Triclinic Zr10MoW from first principles

This crystal was derived from Zr5Mo (C2/m) by replacing 50% of the Mo by W in an ordered pattern.

Structure relaxed by r2SCAN in our DFT code. Relaxed separately: the hybrid HSE06 (our DFT code) and PBEsol (our DFT code).

Computing times, on virtual CPUs of a shared AMD EPYC server
Method | k-points | One run
r2SCAN (our DFT code) | 7×6×5 | 2.2 min on 2 CPUs
r2SCAN (VASP) | 7×6×5 | not given
PBEsol (our DFT code) | 7×6×5 | 2.4 min on 1 CPU
r2SCAN (our DFT code, second run) | 7×6×5 | 2.2 min on 4 CPUs
HSE06 (our DFT code) | 7×6×5 | 2.4 min on 12 CPUs
One run is the wall time to compute the 12-atom cell from scratch, at fixed geometry with those k-points, plus any analysis of its bands, orbitals and charges, which differs between methods.

HSE06 tends to make a metal's bands too wide and its moments too large, so a GGA is often nearer to measurement. The density of states is a broadened average over interpolated bands, and can be 20% or more from the value at the Fermi level itself.

The crystal is triclinic (P-1). Its primitive cell in fractional coordinates:
a, b, c = 5.816, 6.845, 7.716 Å; α, β, γ = 102.78°, 72.06°, 72.88°
Zr 0.9984 0.0031 0.0043
Zr 0.0016 0.4969 0.9957
Zr 0.4801 0.9284 0.1918
Zr 0.4789 0.428 0.1932
Zr 0.5211 0.072 0.8068
Zr 0.5199 0.5716 0.8082
Zr 0.0635 0.1416 0.6418
Zr 0.0652 0.648 0.644
Zr 0.9348 0.852 0.356
Zr 0.9365 0.3584 0.3582
W 0.5 0.25 0.5
Mo 0.5 0.75 0.5

Property | Method and value
Formation energy (eV/atom) | r2SCAN gives 0.050, HSE06 gives 0.083, PBEsol gives 0.027
Volume per atom (Å³) | r2SCAN gives 21.86, HSE06 gives 21.95, PBEsol gives 20.87
Bulk modulus (GPa) | PBEsol gives 104
Density of states within 0.4 eV of E_F (states/eV per atom) | r2SCAN gives 1.24, HSE06 gives 0.97, PBEsol gives 1.32
Shear modulus (GPa) | PBEsol gives 39
Debye temperature from elasticity (K) | PBEsol gives 271

It has no band gap in r2SCAN, and the states at the Fermi level are mainly Zr d. It has none in HSE06 either. The machine-learned potential PET-OMat-S disagrees on the shear modulus, giving 23 GPa. The force field EAM has no result, as it relaxes the crystal to another structure.

At 0 K, the machine-learned potential PET-OMat-S finds no imaginary vibration in a supercell of 48 atoms. In r2SCAN it is unstable against its elements.